Computed properties of Rb5KAsBi (P3m1)

Rb5KAsBi was built from K6AsBi (P-6m2) by replacing 83.3% of the K by Rb in an ordered pattern.

Method
The geometry is from HSE06 (VASP, 450 eV cutoff) under symmetry constraints. Values from r2SCAN (VASP), the machine-learned potential MACE-MPA-0 and SCAN+rVV10 (VASP) follow a separate relaxation.

Computing times, on virtual CPUs of a shared Intel Xeon server
Method | k-points | One run
HSE06 (VASP) | 3×3×2 | 7 min on 12 CPUs
r2SCAN (VASP) | 7×7×4 | 5.3 min on 2 CPUs
SCAN+rVV10 (VASP) | 7×7×4 | 2.4 min on 6 CPUs
MN12-SX (VASP) | 4×4×2 | 9 min on 16 CPUs
MACE-MPA-0 | n/a | under 1 s on 1 CPU
One run is the wall time to compute the 8-atom cell from scratch, at fixed geometry with those k-points, plus any analysis of its bands, orbitals and charges, which differs between methods. Semilocal runs correct the energies, forces and stresses of HSE06 (VASP) for a coarse k-mesh, and a single run's time leaves them out.

Spin-orbit coupling is left out of the properties listed below, though the crystal holds Bi. SCAN+rVV10 is the meta-GGA SCAN with nonlocal correlation for dispersion forces. SCAN+rVV10 typically makes a semiconductor's gap 0.8 eV too narrow. The HSE06 k-mesh is coarse, which can put its gap about 0.05 eV off.

Structure
The crystal is trigonal (P3m1). Its primitive cell in POSCAR format:
Rb5KAsBi
1.0
3.1459 0 5.4489
-6.2918 0 0
0 -10.9923 0
Rb K As Bi
5 1 1 1
Direct
0 0 0.9943
0 0 0.5061
0.3333 0.6667 0.3394
0.6667 0.3333 0.1758
0.6667 0.3333 0.8208
0.3333 0.6667 0.6669
0.6667 0.3333 0.5007
0.3333 0.6667 0.996

Properties
Band gap (eV): HSE06 gives 0.26, r2SCAN gives 0.15, SCAN+rVV10 gives 0.08
Formation energy (eV/atom): HSE06 gives −0.337, r2SCAN gives −0.433, MACE-MPA-0 gives −0.289, SCAN+rVV10 gives −0.393
Volume per atom (Å³): HSE06 gives 47.11, r2SCAN gives 46.74, MACE-MPA-0 gives 47.46, SCAN+rVV10 gives 45.41
Bulk modulus (GPa): MACE-MPA-0 gives 10

Stability
At 0 K, MACE-MPA-0 finds a vibration that is very soft or unstable. Its HSE06 energy of mixing from K6AsBi and Rb6AsBi in the P-6m2 structure is +7 meV/atom.